Relaxed structures: KNbO3

A uniaxial stress strained KNbO3 along [111]. Positive strain is tensile. The atoms and the rest of the lattice relaxed, so that the only stress is the imposed one.

KNbO3 (Pm-3m), unstable to distortion according to a learned potential, relaxed in PBE (GPAW):
{"group": "Pm-3m", "cell": {"a": 4.019}, "sites": [["K", "1b", 0.5, 0.5, 0.5], ["Nb", "1a", 0, 0, 0], ["O", "3d", 0, 0, 0.5]]}

KNbO3 (Pm-3m), -0.8% uniaxial strain along [111], relaxed in PBE (GPAW):
{"group": "R-3m", "cell": {"a": 5.696, "c": 6.905}, "sites": [["K", "3b", 0, 0, 0.5], ["Nb", "3a", 0, 0, 0], ["O", "9d", 0, 0.5, 0.5]]}

KNbO3 (Pm-3m), -1.6% uniaxial strain along [111], relaxed in PBE (GPAW):
{"group": "R-3m", "cell": {"a": 5.708, "c": 6.849}, "sites": [["K", "3b", 0, 0, 0.5], ["Nb", "3a", 0, 0, 0], ["O", "9d", 0, 0.5, 0.5]]}

KNbO3 (Pm-3m), -2.4% uniaxial strain along [111], relaxed in PBE (GPAW):
{"group": "R-3m", "cell": {"a": 5.721, "c": 6.793}, "sites": [["K", "3b", 0, 0, 0.5], ["Nb", "3a", 0, 0, 0], ["O", "9d", 0, 0.5, 0.5]]}

KNbO3 (Pm-3m), -2.4% uniaxial strain along [111], other dimensions held, relaxed in PBE (GPAW):
{"group": "R-3m", "cell": {"a": 5.683, "c": 6.793}, "sites": [["K", "3b", 0, 0, 0.5], ["Nb", "3a", 0, 0, 0], ["O", "9d", 0, 0.5, 0.5]]}
